Magnetic moments of DyNi3Cu2In (R-3m)

The starting structure is that of EuCu5In (R-3m), with Eu replaced by Dy, and the Cu on one of its sites replaced by Ni.

Method
VASP relaxed the atoms and the lattice in PBE, with PBE PAW potentials (Ni_pv, Cu, In_d, Dy_3), a 520 eV cutoff, Gaussian smearing of 0.1 eV and 6×6×6 k-points along the computed cell's own vectors. The spins are collinear and spin–orbit coupling is left out, so no moment has an orbital part. An atom's moment is the part within a sphere round it, so the atoms' moments needn't add up to the cell's.

Computing times, on virtual CPUs of a shared server
Method | k-points | Work | Runs | Total CPU time
PBE (VASP) | 6×6×6 | 1 cell of 14 atoms, relaxed | 6 | 23 h
A total includes any relaxation, mostly from another method's geometry, and further runs for band edges, spin states, other properties or references, whose cells and meshes can differ.

The 4f electrons of Dy are frozen in the core, as in Dy³⁺, so no computed moment includes theirs. By Hund's rules the free ion has 10 μB, from spin and orbit together, and a crystal's field can lower that. The PBE formation energy is against the pure elements, each relaxed by the same method, and has no fitted corrections. In a test on known compounds, such values lay typically 0.05 eV per atom from measured enthalpies, and over 0.18 in one case of ten. It doesn't show whether the crystal is stable against other compounds.

Structure
The crystal is trigonal, R-3m (No. 166, hexagonal axes), with a = 4.942 Å, c = 29.513 Å. These and the sites are of the conventional cell, and the computed one has 14 atoms.

Element | Site | Position | Spin moment in PBE, without the 4f electrons of Dy (μB)
Ni | 18h | 0.3307, 0.1653, 0.0980 | 0.00
Cu | 6c | 0, 0, 0.1666 | 0.00
Cu | 6c | 0, 0, 0.3034 | 0.00
In | 6c | 0, 0, 0.3924 | 0.00
Dy | 3a | 0, 0, 0 | 0.00
Dy | 3b | 0, 0, 1/2 | 0.00

Results
Net spin moment of the 14-atom cell, without the 4f electrons of Dy: PBE gives 0.00 μB
Formation energy: PBE gives −0.288 eV/atom
Volume: PBE gives 14.87 Å³ per atom

In PBE the state given has no atom with a moment of 0.1 μB or more, and no gap or one of under 0.1 eV. Its spins started with sizes of 1.5 μB on Ni. The crystal was first relaxed from a start with parallel spins, and two other patterns of signs were then tried at that geometry. Both ended with much the same moments as the first. An order that wasn't tried may lie lower. The relaxation kept the symmetry of the atoms and their starting spins. Any distortions of under 0.02 Å were then averaged out.